Relaxed structures: Bi

In pure Bi, one Bi atom in 32 was replaced by Be or Y. All runs used one cell of 32 atoms, in which the atoms and the lattice relaxed.

Be substituting for Bi in Bi (R-3m), 1 in 32, relaxed in r2SCAN:
{"group": "R3m", "cell": {"a": 17.896, "c": 12.653}, "sites": [["Be", "3a", 0, 0, 0.8316], ["Bi", "3a", 0, 0, 0.23], ["Bi", "9b", 0.0779, 0.1557, 0.8911], ["Bi", "9b", 0.0835, 0.1669, 0.434], ["Bi", "9b", 0.1666, 0.0833, 0.5636], ["Bi", "9b", 0.1667, 0.0834, 0.101], ["Bi", "9b", 0.1668, 0.3337, 0.563], ["Bi", "9b", 0.1673, 0.3345, 0.0995], ["Bi", "18c", 0, 0.2472, 0.7681], ["Bi", "18c", 0.0822, 0.4152, 0.8955]]}

Be substituting for Bi in Bi (R-3m), 1 in 32, relaxed in PBEsol (doubtful: it relaxed to a cell whose proportions differ from the given one's by over 8%):
{"group": "R3m", "cell": {"a": 17.95, "c": 11.555}, "sites": [["Be", "3a", 0, 0, 0.7815], ["Bi", "3a", 0, 0, 0.2397], ["Bi", "9b", 0.0002, 0.5001, 0.2401], ["Bi", "9b", 0.0733, 0.1466, 0.8833], ["Bi", "9b", 0.0831, 0.1661, 0.4312], ["Bi", "9b", 0.1617, 0.0808, 0.5803], ["Bi", "9b", 0.1648, 0.0824, 0.0929], ["Bi", "9b", 0.1694, 0.3388, 0.0963], ["Bi", "18c", 0.0006, 0.2502, 0.7634], ["Bi", "18c", 0.0012, 0.25, 0.2377]]}

Be substituting for Bi in Bi (R-3m), 1 in 32, relaxed in HSE06:
{"group": "R3m", "cell": {"a": 17.815, "c": 12.516}, "sites": [["Be", "3a", 0, 0, 0.8317], ["Bi", "3a", 0, 0, 0.2307], ["Bi", "9b", 0.078, 0.156, 0.8919], ["Bi", "9b", 0.0834, 0.1669, 0.4334], ["Bi", "9b", 0.1667, 0.0833, 0.1005], ["Bi", "9b", 0.1668, 0.3335, 0.5637], ["Bi", "9b", 0.1669, 0.0835, 0.564], ["Bi", "9b", 0.1672, 0.3345, 0.0983], ["Bi", "18c", 0, 0.2513, 0.2292], ["Bi", "18c", 0.0001, 0.2473, 0.7678]]}

Y substituting for Bi in Bi (R-3m), 1 in 32, relaxed in r2SCAN:
{"group": "R3m", "cell": {"a": 18.149, "c": 12.088}, "sites": [["Bi", "3a", 0, 0, 0.2402], ["Bi", "9b", 0.0134, 0.5067, 0.7516], ["Bi", "9b", 0.0765, 0.1531, 0.891], ["Bi", "9b", 0.0828, 0.1656, 0.4453], ["Bi", "9b", 0.1651, 0.0825, 0.1047], ["Bi", "9b", 0.1671, 0.3343, 0.574], ["Bi", "9b", 0.1786, 0.0893, 0.5689], ["Bi", "18c", 0.0009, 0.2504, 0.7738], ["Bi", "18c", 0.0032, 0.2496, 0.2346], ["Y", "3a", 0, 0, 0.703]]}

Y substituting for Bi in Bi (R-3m), 1 in 32, relaxed in PBEsol:
{"group": "R3m", "cell": {"a": 18.034, "c": 11.552}, "sites": [["Bi", "3a", 0, 0, 0.248], ["Bi", "9b", 0.0166, 0.5083, 0.7399], ["Bi", "9b", 0.0728, 0.1457, 0.8923], ["Bi", "9b", 0.0824, 0.1649, 0.4428], ["Bi", "9b", 0.1659, 0.083, 0.1042], ["Bi", "9b", 0.1671, 0.3342, 0.5806], ["Bi", "9b", 0.1843, 0.0921, 0.5701], ["Bi", "18c", 0.0012, 0.2495, 0.7722], ["Bi", "18c", 0.0054, 0.2515, 0.2401], ["Y", "3a", 0, 0, 0.688]]}

Y substituting for Bi in Bi (R-3m), 1 in 32, relaxed in HSE06:
{"group": "R3m", "cell": {"a": 18.047, "c": 11.993}, "sites": [["Bi", "3a", 0, 0, 0.2411], ["Bi", "9b", 0.0143, 0.5072, 0.7493], ["Bi", "9b", 0.076, 0.152, 0.8919], ["Bi", "9b", 0.0828, 0.1655, 0.4451], ["Bi", "9b", 0.1653, 0.0827, 0.1051], ["Bi", "9b", 0.1671, 0.3343, 0.5747], ["Bi", "9b", 0.1801, 0.09, 0.5682], ["Bi", "18c", 0.001, 0.25, 0.7739], ["Bi", "18c", 0.0037, 0.2501, 0.2353], ["Y", "3a", 0, 0, 0.7009]]}
